Computed properties of ZrNb2C2 (Immm)

The starting structure is a calculated one from the Alexandria database (agm005960326).

Method
Structure relaxed by r2SCAN in a DFT program. Relaxed separately: PBEsol.

Computing times, on virtual CPUs of a shared AMD EPYC server
Method | k-points | One run
r2SCAN | 13×13×13 | 61 s on 1 CPU
PBEsol | 13×13×13 | 46 s on 1 CPU
r2SCAN+SOC | 13×13×13 | 76 s on 2 CPUs
HSE06 | 11×11×11 | 34 s on 8 CPUs
HISS+SOC | 11×11×11 | 2.3 min on 16 CPUs
PBEsol+DMFT (w2dynamics) | 12×12×12 | not given
One run is the wall time to compute the 5-atom cell from scratch, at fixed geometry with those k-points, plus any analysis of its bands, orbitals and charges, which differs between methods. DMFT's k-points and times are for primitive cells, which can have fewer atoms, and one run covers its bands and all the iterations of its loop.

The formation energy's elemental references include diamond-cubic C. The plasma energy is the unscreened one, from the bands' slopes on the Fermi surface, which was sampled on a fine grid of its own, and not on the k-mesh. It is not the plasmon's energy, which is shifted by transitions between bands. Among metals that have been measured, Drude fits to optical data mostly come within 10% of such values for simple and noble metals. They are up to about 40% lower for transition metals and their compounds, and lower still for strongly correlated ones. The mean over directions is a root mean square. The resistivity is only the part that phonons cause in a perfect, ordered crystal, by the Boltzmann equation with harmonic phonons and no thermal expansion. In tests, half of 74 compounds measured 1.1 to 2 times r2SCAN's value, or 1.2 to 2.1 times PBEsol's, in part from their defects. A quarter measured more, carbides often several times as much, and a few about a third less than was computed. The mean over directions is the inverse of the mean conductivity, and is near a polycrystal's value.

Structure
data_ZrNb2C2
_symmetry_space_group_name_H-M 'Immm'
_symmetry_Int_Tables_number 71
_cell_length_a 3.247
_cell_length_b 4.369
_cell_length_c 9.982
_cell_angle_alpha 90
_cell_angle_beta 90
_cell_angle_gamma 90
loop_
_atom_site_label
_atom_site_fract_x
_atom_site_fract_y
_atom_site_fract_z
C1 0.5 0 0.1678
Zr1 0 0 0
Nb1 0 0 0.3137

Stability
At 0 K, r2SCAN finds no imaginary vibration in a supercell of 320 atoms.

Properties
Method | Formation energy (eV/atom) | Volume per atom (Å³) | Resistivity from phonons at 300 K (mean over directions), in μΩ cm | Drude plasma energy (mean over directions), in eV
r2SCAN | −0.793 | 14.16 | 17.6 | 4.09
PBEsol | −0.723 | 13.83 | 16.5 | 4.10

It has no band gap in r2SCAN, and the states at the Fermi level are mainly Nb d and Zr d. It has none in HSE06 or HISS+SOC either. Dynamical mean-field theory (PBEsol+DMFT in w2dynamics; U = 3 eV and J = 0.48 eV on Nb d) describes the paramagnet at 600 K. Such results depend on U and J. The paramagnet is a Fermi liquid. It has a mass enhancement of 1.1 and no large unscreened d moment.